Computed properties of In6LuScO2 (Fm-3m)

This crystal was built from Y3ScO (Pm-3m) by replacing 50% of the Sc by Lu in an ordered pattern, then replacing Y by In.

Method
Structure relaxed by r2SCAN in our DFT code. Relaxed separately: the hybrid HSEsol (our DFT code) and PBEsol (our DFT code).

Computing times, on virtual CPUs of a shared AMD EPYC server
Method | k-points | One run
r2SCAN (our DFT code) | 7×7×7 | 52 s on 1 CPU
PBEsol (our DFT code) | 7×7×7 | 27 s on 1 CPU
r2SCAN (our DFT code, second run) | 7×7×7 | 22 s on 1 CPU
rMS-RPBEl (VASP) | 7×7×7 | not given
HSEsol (our DFT code) | 7×7×7 | 82 s on 12 CPUs
One run is the wall time to compute the 10-atom cell from scratch, at fixed geometry with those k-points, plus any analysis of its bands, orbitals and charges, which differs between methods.

A machine-learned potential finds that this structure, once disturbed, distorts and gains at least 438 meV per atom. r2SCAN: This metal's phonons change too much with the k-mesh or smearing to give. HSEsol tends to make a metal's bands too wide and its moments too large, so a GGA is often nearer to measurement. HSEsol is HSE06's screened hybrid on PBEsol in place of PBE. The density of states is a broadened average over interpolated bands, and can be 20% or more from the value at the Fermi level itself.

Structure
The crystal is cubic (Fm-3m). Its primitive cell in JSON:
{"lattice_angstrom": [[4.7312, 0.0, 4.7312], [0.0, 4.7312, 4.7312], [-4.7312, 0.0, 4.7312]], "species": ["O", "O", "Lu", "Sc", "In", "In", "In", "In", "In", "In"], "fractional": [[0.25, 0.5, 0.75], [0.75, 0.5, 0.25], [0.0, 0.0, 0.0], [0.5, 0.0, 0.5], [0.0, 0.5, 0.0], [0.5, 0.5, 0.5], [0.5, 0.0, 0.0], [0.0, 0.0, 0.5], [0.0, 0.5, 0.5], [0.5, 0.5, 0.0]]}

Stability
At 0 K, r2SCAN finds it unstable, with imaginary vibration at the zone centre (down to 81i cm⁻¹).

Properties
Property | Method and value
Formation energy (eV/atom) | r2SCAN gives −0.400, PBEsol gives −0.354
Volume per atom (Å³) | r2SCAN gives 21.18, HSEsol gives 20.61, PBEsol gives 20.85
Bulk modulus (GPa) | PBEsol gives 70
Density of states at E_F (states/eV per atom) | r2SCAN gives 0.72, HSEsol gives 0.61, PBEsol gives 0.78

It has no band gap in r2SCAN, and the states at the Fermi level are mainly In p and Sc d. It has none in HSEsol either. The machine-learned potential MACE-MPA-0 disagrees on the volume per atom, giving 13.72 Å³.